Relaxed structures: SnMgO2

In SnMgO2, every Mg atom was replaced by Cu or Cd. Each began in the structure of SnMgO2, and the atoms and the lattice relaxed within its symmetry.

SnCdO2 (P4/nmm), held on the lattice of SnMgO2, relaxed in PBE+D3(BJ) (VASP):
{"group": "P4/nmm", "origin": 2, "cell": {"a": 3.879, "c": 7.683}, "sites": [["Cd", "2c", 0.25, 0.25, 0.9213], ["O", "4f", 0.25, 0.75, 0.2148], ["Sn", "2c", 0.25, 0.25, 0.3597]]}
